Relaxed structures: Cd4HgSe5

In Cd4HgSe5 at 8 GPa, every Se atom was replaced by S or Te. Each began in the structure of Cd4HgSe5, and the atoms and the lattice relaxed at 8 GPa within its symmetry.

Cd4HgSe5 (R3m), at 8 GPa, relaxed in AM05 (SIESTA):
{"group": "R3m", "cell": {"a": 4.184, "c": 50.872}, "sites": [["Cd", "3a", 0, 0, 0.1994], ["Cd", "3a", 0, 0, 0.4001], ["Cd", "3a", 0, 0, 0.5991], ["Cd", "3a", 0, 0, 0.7997], ["Hg", "3a", 0, 0, 0.9998], ["Se", "3a", 0, 0, 0.0505], ["Se", "3a", 0, 0, 0.2496], ["Se", "3a", 0, 0, 0.4502], ["Se", "3a", 0, 0, 0.6493], ["Se", "3a", 0, 0, 0.8499]]}

Cd4HgS5 (R3m), at 8 GPa, relaxed in HSE06 (our DFT code):
{"group": "R3m", "cell": {"a": 4.025, "c": 49.2}, "sites": [["Cd", "3a", 0, 0, 0.1996], ["Cd", "3a", 0, 0, 0.3999], ["Cd", "3a", 0, 0, 0.5994], ["Cd", "3a", 0, 0, 0.7998], ["Hg", "3a", 0, 0, 0], ["S", "3a", 0, 0, 0.0502], ["S", "3a", 0, 0, 0.2497], ["S", "3a", 0, 0, 0.45], ["S", "3a", 0, 0, 0.6494], ["S", "3a", 0, 0, 0.8498]]}

Cd4HgS5 (R3m), at 8 GPa, relaxed in PBEsol (our DFT code):
{"group": "R3m", "cell": {"a": 3.99, "c": 48.749}, "sites": [["Cd", "3a", 0, 0, 0.1996], ["Cd", "3a", 0, 0, 0.4], ["Cd", "3a", 0, 0, 0.5993], ["Cd", "3a", 0, 0, 0.7998], ["Hg", "3a", 0, 0, 0], ["S", "3a", 0, 0, 0.0504], ["S", "3a", 0, 0, 0.2496], ["S", "3a", 0, 0, 0.4501], ["S", "3a", 0, 0, 0.6492], ["S", "3a", 0, 0, 0.8498]]}

Cd4HgS5 (R3m), at 8 GPa, relaxed in r2SCAN (our DFT code):
{"group": "R3m", "cell": {"a": 4.024, "c": 49.159}, "sites": [["Cd", "3a", 0, 0, 0.2002], ["Cd", "3a", 0, 0, 0.4007], ["Cd", "3a", 0, 0, 0.6], ["Cd", "3a", 0, 0, 0.8004], ["Hg", "3a", 0, 0, 0], ["S", "3a", 0, 0, 0.1502], ["S", "3a", 0, 0, 0.3507], ["S", "3a", 0, 0, 0.55], ["S", "3a", 0, 0, 0.7504], ["S", "3a", 0, 0, 0.9496]]}

Cd4HgS5 (R3m), at 8 GPa, relaxed in AM05 (SIESTA):
{"group": "R3m", "cell": {"a": 4.014, "c": 48.948}, "sites": [["Cd", "3a", 0, 0, 0.1995], ["Cd", "3a", 0, 0, 0.4001], ["Cd", "3a", 0, 0, 0.5992], ["Cd", "3a", 0, 0, 0.7998], ["Hg", "3a", 0, 0, 0], ["S", "3a", 0, 0, 0.0505], ["S", "3a", 0, 0, 0.2496], ["S", "3a", 0, 0, 0.4502], ["S", "3a", 0, 0, 0.6492], ["S", "3a", 0, 0, 0.8499]]}

Cd4HgTe5 (R3m), at 8 GPa, relaxed in HSE06 (our DFT code):
{"group": "R3m", "cell": {"a": 4.427, "c": 54.108}, "sites": [["Cd", "3a", 0, 0, 0.2002], ["Cd", "3a", 0, 0, 0.4004], ["Cd", "3a", 0, 0, 0.6003], ["Cd", "3a", 0, 0, 0.8003], ["Hg", "3a", 0, 0, 0.0002], ["Te", "3a", 0, 0, 0.1502], ["Te", "3a", 0, 0, 0.3503], ["Te", "3a", 0, 0, 0.5501], ["Te", "3a", 0, 0, 0.7502], ["Te", "3a", 0, 0, 0.95]]}

Cd4HgTe5 (R3m), at 8 GPa, relaxed in PBEsol (our DFT code):
{"group": "R3m", "cell": {"a": 4.391, "c": 53.576}, "sites": [["Cd", "3a", 0, 0, 0.2002], ["Cd", "3a", 0, 0, 0.4005], ["Cd", "3a", 0, 0, 0.6002], ["Cd", "3a", 0, 0, 0.8004], ["Hg", "3a", 0, 0, 0.0001], ["Te", "3a", 0, 0, 0.1501], ["Te", "3a", 0, 0, 0.3505], ["Te", "3a", 0, 0, 0.55], ["Te", "3a", 0, 0, 0.7503], ["Te", "3a", 0, 0, 0.9498]]}

Cd4HgTe5 (R3m), at 8 GPa, relaxed in r2SCAN (our DFT code):
{"group": "R3m", "cell": {"a": 4.429, "c": 54.097}, "sites": [["Cd", "3a", 0, 0, 0.2002], ["Cd", "3a", 0, 0, 0.4004], ["Cd", "3a", 0, 0, 0.6002], ["Cd", "3a", 0, 0, 0.8003], ["Hg", "3a", 0, 0, 0.0001], ["Te", "3a", 0, 0, 0.1502], ["Te", "3a", 0, 0, 0.3504], ["Te", "3a", 0, 0, 0.5501], ["Te", "3a", 0, 0, 0.7502], ["Te", "3a", 0, 0, 0.9499]]}

Cd4HgTe5 (R3m), at 8 GPa, relaxed in AM05 (SIESTA):
{"group": "R3m", "cell": {"a": 4.419, "c": 53.903}, "sites": [["Cd", "3a", 0, 0, 0.1996], ["Cd", "3a", 0, 0, 0.4001], ["Cd", "3a", 0, 0, 0.5993], ["Cd", "3a", 0, 0, 0.7998], ["Hg", "3a", 0, 0, 0.9998], ["Te", "3a", 0, 0, 0.0502], ["Te", "3a", 0, 0, 0.2497], ["Te", "3a", 0, 0, 0.4501], ["Te", "3a", 0, 0, 0.6494], ["Te", "3a", 0, 0, 0.8499]]}
